Computed properties of CaMnOS (Cmc21)

The starting structure is a calculated one from the Open Quantum Materials Database.

The geometry is from HSE06 (our DFT code, 420 eV cutoff) under symmetry constraints. Values from r2SCAN (our DFT code) and the machine-learned potential PET-OMat-S follow a separate relaxation.

Computing times, on virtual CPUs of a shared AMD EPYC server
Method | k-points | One run
HSE06 (our DFT code) | 8×8×5 | 75 s on 8 CPUs
r2SCAN (our DFT code) | 8×8×5 | 2.6 min on 1 CPU
r2SCAN+rVV10 (our DFT code) | 8×8×5 | 1.7 min on 1 CPU
HISS (our DFT code) | 4×4×3 | 71 s on 2 CPUs
PET-OMat-S | n/a | under 1 s on 1 CPU
PBEsol+DMFT (w2dynamics) | 10×6×10 | not given
One run is the wall time to compute the 8-atom cell from scratch, at fixed geometry with those k-points, plus any analysis of its bands, orbitals and charges, which differs between methods. DMFT's k-points and times are for primitive cells, which can have fewer atoms, and one run covers its bands and all the iterations of its loop.

The formation energy's elemental references include antiferromagnetic fcc Mn and the S8 molecule. Bulk CaMnOS was computed with parallel spins. At its relaxed geometry under PBEsol, the lower of two antiparallel starts ends about 275 meV per magnetic atom lower, so the moment, gap and stability given are not the ground state's.

The crystal is orthorhombic (Cmc21). Its primitive cell in JSON:
{"lattice_angstrom": [[-1.892, -6.7884, 0.0], [-1.892, 6.7884, 0.0], [0.0, 0.0, -5.7919]], "species": ["O", "O", "S", "S", "Ca", "Ca", "Mn", "Mn"], "fractional": [[0.57, 0.43, 0.0584], [0.43, 0.57, 0.5584], [0.8289, 0.1711, 0.0078], [0.1711, 0.8289, 0.5078], [0.8371, 0.1629, 0.4997], [0.1629, 0.8371, 0.9997], [0.5616, 0.4384, 0.4099], [0.4384, 0.5616, 0.9099]]}

Method | Band gap (eV) | Formation energy (eV/atom) | Spin moment per atom (μB) | Volume per atom (Å³)
HSE06 | 2.85 | −2.114 | 1.25 | 18.60
r2SCAN | 1.75 | −2.188 | 1.25 | 18.40
PET-OMat-S | n/a | n/a | n/a | 19.13

PBEsol in our DFT code disagrees on the band gap, giving 0.66 eV. Local-orbital LDA in the program CP2K disagrees on the band gap, giving 1.01 eV. Dynamical mean-field theory (PBEsol+DMFT in w2dynamics; U = 6.8 eV and J = 0.76 eV on Mn d; a static U of 8 eV on O p and 3 eV on S p) describes the paramagnet at 600 K. Such results depend on U and J, and a gap is typically 0.6 eV off. The paramagnet is an insulator, whose gap is set by a wide band with few states. It has a gap of about 3.2 eV and unscreened d moments of up to 4.8 μB.

At 0 K, PBEsol in our DFT code finds no imaginary vibration at the zone centre.